Crystal record: Ni2CuAg (F-43m)

Ni2CuAg was built from Ni2CuSn (F-43m; itself made from Ni3Sn by substitution) by replacing Sn by Ag.

The geometry is from r2SCAN (VASP, 500 eV cutoff) under symmetry constraints. Values from PBEsol (VASP) and the machine-learned potential MACE-MPA-0 follow a separate relaxation.

Computing times, on virtual CPUs of a shared Intel Xeon server
Method | k-points | One run
r2SCAN (VASP) | 11×11×11 | 5.2 min on 2 CPUs
PBEsol (VASP) | 11×11×11 | 2.4 min on 1 CPU
r2SCAN+rVV10 (VASP) | 11×11×11 | 10 min on 1 CPU
MACE-MPA-0 | n/a | under 1 s on 1 CPU
One run is the wall time to compute the 4-atom cell from scratch, at fixed geometry with those k-points, plus any analysis of its bands, orbitals and charges, which differs between methods.

A machine-learned potential finds that this structure, once disturbed, distorts and gains at least 41 meV per atom. r2SCAN tends to overstate a metal's moments. The Fermi velocity is from interpolated bands, which at times puts it 10 to 20% too low. The density of states is a broadened average over interpolated bands, and can be 20% or more from the value at the Fermi level itself. The spins were started parallel, and another order may lie lower.

Formation energy (eV/atom): r2SCAN gives 0.268, PBEsol gives 0.227, MACE-MPA-0 gives 0.246
Spin moment per atom (μB): r2SCAN gives 0.22, PBEsol gives 0.10
Volume per atom (Å³): r2SCAN gives 12.46, PBEsol gives 12.21, MACE-MPA-0 gives 12.99
Density of states at E_F (states/eV per atom): r2SCAN gives 1.03, PBEsol gives 1.28
Mean Fermi velocity (10⁵ m/s): r2SCAN gives 2.3, PBEsol gives 1.7

It has no band gap in r2SCAN, and the states at the Fermi level are mainly Ni d.

At 0 K, MACE-MPA-0 finds it unstable against strain. In r2SCAN it is unstable against its elements.

The crystal is cubic (F-43m). Its primitive cell in POSCAR format:
Ni2CuAg
1.0
0 2.9209 2.9209
2.9209 0 2.9209
2.9209 2.9209 0
Ni Cu Ag
2 1 1
Direct
0.5 0.5 0.5
0.75 0.75 0.75
0.25 0.25 0.25
0 0 0